Relaxed structures: Ca2Ni2Zn

Films of Ca2Ni2Zn with (100) faces were cut to different thicknesses. Each has the bulk's composition, and bare surfaces. Indices refer to the conventional cell of the ordered crystal (Immm). The in-plane lattice was held at the bulk's, and all atoms relaxed.

Ca2Ni2Zn (Immm), relaxed in r2SCAN:
{"group": "Immm", "cell": {"a": 4.12, "b": 5.245, "c": 8.752}, "sites": [["Ca", "4i", 0, 0, 0.3031], ["Ni", "4g", 0, 0.2572, 0], ["Zn", "2b", 0, 0.5, 0.5]]}

Ca2Ni2Zn (Immm), relaxed in PBEsol:
{"group": "Immm", "cell": {"a": 4.096, "b": 5.203, "c": 8.647}, "sites": [["Ca", "4i", 0, 0, 0.3019], ["Ni", "4g", 0, 0.2602, 0], ["Zn", "2b", 0, 0.5, 0.5]]}

Ca2Ni2Zn (Immm), relaxed in r2SCAN+rVV10:
{"group": "Immm", "cell": {"a": 4.106, "b": 5.223, "c": 8.699}, "sites": [["Ca", "4i", 0, 0, 0.3024], ["Ni", "4g", 0, 0.258, 0], ["Zn", "2b", 0, 0.5, 0.5]]}

The (100) surface of Ca2Ni2Zn (Immm), 4.1 Å film, relaxed in r2SCAN:
10
Lattice="8.7525 0 0 0 5.2445 0 0 0 15.0479" pbc="T T F"
Zn 0 0 6.151
Ca 1.998 2.622 6.256
Ca 6.754 2.622 6.256
Ni 4.376 1.184 7.099
Ni 4.376 4.06 7.099
Ni 0 1.438 7.949
Ni 0 3.806 7.949
Ca 2.378 0 8.792
Ca 6.375 0 8.792
Zn 4.376 2.622 8.897

The (100) surface of Ca2Ni2Zn (Immm), 4.1 Å film, relaxed in PBEsol:
10
Lattice="8.6473 0 0 0 5.2025 0 0 0 15.0479" pbc="T T F"
Zn 0 0 6.14
Ca 1.972 2.601 6.277
Ca 6.676 2.601 6.277
Ni 4.324 1.184 7.087
Ni 4.324 4.018 7.087
Ni 0 1.417 7.961
Ni 0 3.785 7.961
Ca 2.352 0 8.771
Ca 6.295 0 8.771
Zn 4.324 2.601 8.908

The (100) surface of Ca2Ni2Zn (Immm), 4.1 Å film, relaxed in r2SCAN+rVV10:
10
Lattice="8.6977 0 0 0 5.2233 0 0 0 15.0479" pbc="T T F"
Zn 0 0 6.152
Ca 1.99 2.612 6.249
Ca 6.708 2.612 6.249
Ni 4.349 1.179 7.1
Ni 4.349 4.044 7.1
Ni 0 1.432 7.948
Ni 0 3.791 7.948
Ca 2.359 0 8.798
Ca 6.339 0 8.798
Zn 4.349 2.612 8.896

The (100) surface of Ca2Ni2Zn (Immm), 6.1 Å film, relaxed in r2SCAN:
15
Lattice="8.7525 0 0 0 5.2445 0 0 0 17.0958" pbc="T T F"
Ca 1.876 2.622 6.301
Ca 6.876 2.622 6.301
Ni 4.376 1.219 6.634
Ni 4.376 4.025 6.634
Zn 0 0 6.694
Ca 2.631 0 8.548
Ca 6.121 0 8.548
Ni 0 1.491 8.548
Zn 4.376 2.622 8.548
Ni 0 3.753 8.548
Zn 0 0 10.401
Ni 4.376 1.219 10.462
Ni 4.376 4.025 10.462
Ca 1.876 2.622 10.795
Ca 6.876 2.622 10.795

The (100) surface of Ca2Ni2Zn (Immm), 6.1 Å film, relaxed in PBEsol:
15
Lattice="8.6473 0 0 0 5.2025 0 0 0 17.0958" pbc="T T F"
Ca 1.85 2.601 6.332
Ca 6.798 2.601 6.332
Ni 4.324 1.213 6.634
Ni 4.324 3.989 6.634
Zn 0 0 6.673
Ca 2.6 0 8.548
Ca 6.048 0 8.548
Ni 0 1.468 8.548
Zn 4.324 2.601 8.548
Ni 0 3.734 8.548
Zn 0 0 10.423
Ni 4.324 1.213 10.462
Ni 4.324 3.989 10.462
Ca 1.85 2.601 10.764
Ca 6.798 2.601 10.764

The (100) surface of Ca2Ni2Zn (Immm), 6.1 Å film, relaxed in r2SCAN+rVV10:
15
Lattice="8.6977 0 0 0 5.2233 0 0 0 17.0958" pbc="T T F"
Ca 1.869 2.612 6.293
Ca 6.829 2.612 6.293
Ni 4.349 1.214 6.638
Ni 4.349 4.01 6.638
Zn 0 0 6.695
Ca 2.609 0 8.548
Ca 6.089 0 8.548
Ni 0 1.484 8.548
Zn 4.349 2.612 8.548
Ni 0 3.74 8.548
Zn 0 0 10.401
Ni 4.349 1.214 10.458
Ni 4.349 4.01 10.458
Ca 1.869 2.612 10.803
Ca 6.829 2.612 10.803

The (100) surface of Ca2Ni2Zn (Immm), 8.2 Å film, relaxed in r2SCAN:
20
Lattice="8.7525 0 0 0 5.2445 0 0 0 19.1436" pbc="T T F"
Ca 1.933 2.622 6.296
Ca 6.82 2.622 6.296
Zn 0 0 6.574
Ni 4.376 1.23 6.807
Ni 4.376 4.015 6.807
Ni 0 1.465 8.393
Ni 0 3.78 8.393
Ca 2.611 0 8.569
Ca 6.141 0 8.569
Zn 4.376 2.622 8.742
Zn 0 0 10.402
Ca 1.765 2.622 10.574
Ca 6.987 2.622 10.574
Ni 4.376 1.157 10.75
Ni 4.376 4.087 10.75
Ni 0 1.393 12.336
Ni 0 3.852 12.336
Zn 4.376 2.622 12.57
Ca 2.443 0 12.847
Ca 6.309 0 12.847

The (100) surface of Ca2Ni2Zn (Immm), 8.2 Å film, relaxed in PBEsol:
20
Lattice="8.6473 0 0 0 5.2025 0 0 0 19.1436" pbc="T T F"
Ca 1.904 2.601 6.333
Ca 6.743 2.601 6.333
Zn 0 0 6.561
Ni 4.324 1.22 6.802
Ni 4.324 3.982 6.802
Ni 0 1.442 8.405
Ni 0 3.761 8.405
Ca 2.582 0 8.577
Ca 6.065 0 8.577
Zn 4.324 2.601 8.735
Zn 0 0 10.409
Ca 1.742 2.601 10.566
Ca 6.906 2.601 10.566
Ni 4.324 1.159 10.738
Ni 4.324 4.043 10.738
Ni 0 1.381 12.341
Ni 0 3.822 12.341
Zn 4.324 2.601 12.582
Ca 2.419 0 12.81
Ca 6.228 0 12.81

The (100) surface of Ca2Ni2Zn (Immm), 8.2 Å film, relaxed in r2SCAN+rVV10:
20
Lattice="8.6977 0 0 0 5.2233 0 0 0 19.1436" pbc="T T F"
Ca 1.922 2.612 6.289
Ca 6.776 2.612 6.289
Zn 0 0 6.576
Ni 4.349 1.224 6.811
Ni 4.349 4 6.811
Ni 0 1.457 8.399
Ni 0 3.766 8.399
Ca 2.59 0 8.572
Ca 6.108 0 8.572
Zn 4.349 2.612 8.741
Zn 0 0 10.402
Ca 1.759 2.612 10.572
Ca 6.939 2.612 10.572
Ni 4.349 1.155 10.744
Ni 4.349 4.069 10.744
Ni 0 1.388 12.332
Ni 0 3.835 12.332
Zn 4.349 2.612 12.568
Ca 2.427 0 12.855
Ca 6.271 0 12.855
